Computed properties of Cs2YScSe4 (P-3m1)

Cs2YScSe4 was modelled from Cs2YScS4 (P-3m1) by replacing S by Se.

How was it computed?
We optimised the atoms and lattice with plane-wave HSE06 in VASP, keeping the symmetry. We then ran rSCAN (GPAW) on the result. For comparison we relaxed it with r2SCAN (VASP) and the machine-learned potential SevenNet-l3i5.

Computing times, on virtual CPUs of a shared Intel Xeon server
Method | k-points | One run
HSE06 (VASP) | 3×3×1 | not given
r2SCAN (VASP) | 7×7×2 | not given
rSCAN (GPAW) | 7×7×2 | 21 min on 2 CPUs
DD-PBE0 (VASP) | 4×4×1 | not given
SevenNet-l3i5 | n/a | under 1 s on 1 CPU
One run is the wall time to compute the 8-atom cell from scratch, at fixed geometry with those k-points, plus any analysis of its bands, orbitals and charges, which differs between methods. One run of DD-PBE0 (VASP) leaves out the run for its permittivity. Semilocal runs correct the energies, forces and stresses of HSE06 (VASP) for a coarse k-mesh, and a single run's time leaves them out.

The HSE06 k-mesh is coarse, which can put its gap about 0.1 eV off.

Where are the atoms?
{"space_group": "P-3m1 (No. 164)", "abc_angstrom": [4.146, 4.146, 16.552], "angles": [90, 90, 120], "sites": [["Se", "2d", 0.6667, 0.3333, 0.4142], ["Se", "2d", 0.6667, 0.3333, 0.0955], ["Sc", "1b", 0, 0, 0.5], ["Y", "1a", 0, 0, 0], ["Cs", "2d", 0.3333, 0.6667, 0.2545]]}

Cs has 6 Se at 3.56 to 3.57 Å; Y has 6 Se at 2.87 Å; Sc has 6 Se at 2.78 Å.

What does the calculation predict?
Property | HSE06 | r2SCAN | SevenNet-l3i5 | rSCAN
Band gap (eV) | 2.52 | 1.97 | n/a | 1.94
Formation energy (eV/atom) | −1.865 | −1.932 | −1.650 | n/a
Volume per atom (Å³) | 30.80 | 30.97 | 31.51 | n/a
Bulk modulus (GPa) | 39 | 40 | 34 | n/a
Harmonic-mean electron mass (m_e) | n/a | 0.653 | n/a | 0.648
Harmonic-mean hole mass (m_e) | n/a | 0.57 | n/a | 0.57

In HSE06 the gap is indirect; the valence edge is mainly Se p.

What is known of its stability?
At 0 K, PBEsol in the program VASP finds no imaginary vibration at the zone centre.